Relaxed structures: Fe2PdMn6

Biaxial strain was applied to Fe2PdMn6 in the (001) plane. Positive strain is tensile. Indices refer to the conventional cell of the ordered crystal (C2/m). The atoms and the rest of the lattice relaxed, so that the only stress is the imposed one.

Fe2PdMn6 (C2/m), -0.8% biaxial strain in the (001) plane, spin-polarized, not the ground state, relaxed in PBEsol (doubtful):
{"group": "C2/m", "cell": {"a": 7.85, "b": 3.463, "c": 7.598, "beta": 108.6}, "sites": [["Fe", "4i", 0.1712, 0.5, 0.2386], ["Mn", "4i", 0.0014, 0, 0.3407], ["Mn", "4i", 0.158, 0.5, 0.8661], ["Mn", "4i", 0.1693, 0.5, 0.5509], ["Pd", "2a", 0, 0, 0]]}

Fe2PdMn6 (C2/m), +0.8% biaxial strain in the (001) plane, spin-polarized, not the ground state, relaxed in PBEsol (doubtful):
{"group": "C2/m", "cell": {"a": 7.977, "b": 3.519, "c": 7.539, "beta": 109.59}, "sites": [["Fe", "4i", 0.1726, 0.5, 0.2379], ["Mn", "4i", 0.0031, 0, 0.3421], ["Mn", "4i", 0.1565, 0.5, 0.8674], ["Mn", "4i", 0.1697, 0.5, 0.5513], ["Pd", "2a", 0, 0, 0]]}

Fe2PdMn6 (C2/m), +1.6% biaxial strain in the (001) plane, spin-polarized, not the ground state, relaxed in PBEsol (doubtful):
{"group": "C2/m", "cell": {"a": 8.041, "b": 3.547, "c": 7.512, "beta": 110.09}, "sites": [["Fe", "4i", 0.1735, 0.5, 0.2376], ["Mn", "4i", 0.004, 0, 0.3431], ["Mn", "4i", 0.1557, 0.5, 0.8681], ["Mn", "4i", 0.1698, 0.5, 0.5515], ["Pd", "2a", 0, 0, 0]]}

Fe2PdMn6 (C2/m), +1.6% biaxial strain in the (001) plane, other dimensions held, spin-polarized, not the ground state, relaxed in PBEsol (doubtful):
{"group": "C2/m", "cell": {"a": 8.041, "b": 3.547, "c": 7.581, "beta": 109.37}, "sites": [["Fe", "4i", 0.1732, 0.5, 0.2387], ["Mn", "4i", 0.0042, 0, 0.3431], ["Mn", "4i", 0.1556, 0.5, 0.8667], ["Mn", "4i", 0.1692, 0.5, 0.5505], ["Pd", "2a", 0, 0, 0]]}
